Relaxed structures: Co3PdGe4

Films of Co3PdGe4 with (100) faces were cut to different thicknesses. Each has the bulk's composition, and bare surfaces. Indices refer to the conventional cell of the ordered crystal (C2/m). The in-plane lattice was held at the bulk's, and all atoms relaxed.

The (100) surface of Co3PdGe4 (C2/m), 5.8 Å film, relaxed in PBE (GPAW):
8
Lattice="5.102 0 0 0 3.8454 0 0 0 17.8" pbc="T T F"
Co 2.541 1.923 6.645
Ge 0.081 1.923 6.661
Ge 2.317 0 7.858
Co 1.316 1.923 8.9
Pd 3.867 1.923 8.9
Ge 0.315 0 9.942
Ge 2.55 1.923 11.139
Co 0.091 1.923 11.155

The (100) surface of Co3PdGe4 (C2/m), 11.6 Å film, relaxed in PBE (GPAW):
16
Lattice="5.102 0 0 0 3.8454 0 0 0 23.5812" pbc="T T F"
Co 2.601 1.923 6.611
Ge 5.097 1.923 6.643
Ge 2.283 0 7.792
Co 1.208 1.923 8.794
Pd 3.771 1.923 8.941
Ge 0.31 0 9.881
Ge 2.453 1.923 11.085
Co 5.051 1.923 11.241
Co 1.448 0 12.341
Ge 4.046 0 12.496
Ge 1.087 1.923 13.7
Pd 2.728 0 14.64
Co 0.188 0 14.787
Ge 4.216 1.923 15.789
Ge 1.401 0 16.938
Co 3.897 0 16.97

The (100) surface of Co3PdGe4 (C2/m), 17.3 Å film, relaxed in PBE (GPAW):
24
Lattice="5.102 0 0 0 3.8454 0 0 0 29.3623" pbc="T T F"
Co 2.586 1.923 6.606
Ge 5.08 1.923 6.637
Ge 2.261 0 7.788
Co 1.192 1.923 8.79
Pd 3.758 1.923 8.931
Ge 0.3 0 9.891
Ge 2.431 1.923 11.067
Co 5.017 1.923 11.243
Co 1.432 0 12.306
Ge 3.984 0 12.485
Ge 1.082 1.923 13.666
Co 0.081 0 14.681
Pd 2.632 0 14.681
Ge 4.181 1.923 15.697
Ge 1.28 0 16.877
Co 3.832 0 17.056
Co 0.247 1.923 18.119
Ge 2.832 1.923 18.296
Ge 4.963 0 19.471
Pd 1.505 1.923 20.431
Co 4.071 1.923 20.572
Ge 3.002 0 21.574
Ge 0.183 1.923 22.725
Co 2.678 1.923 22.756
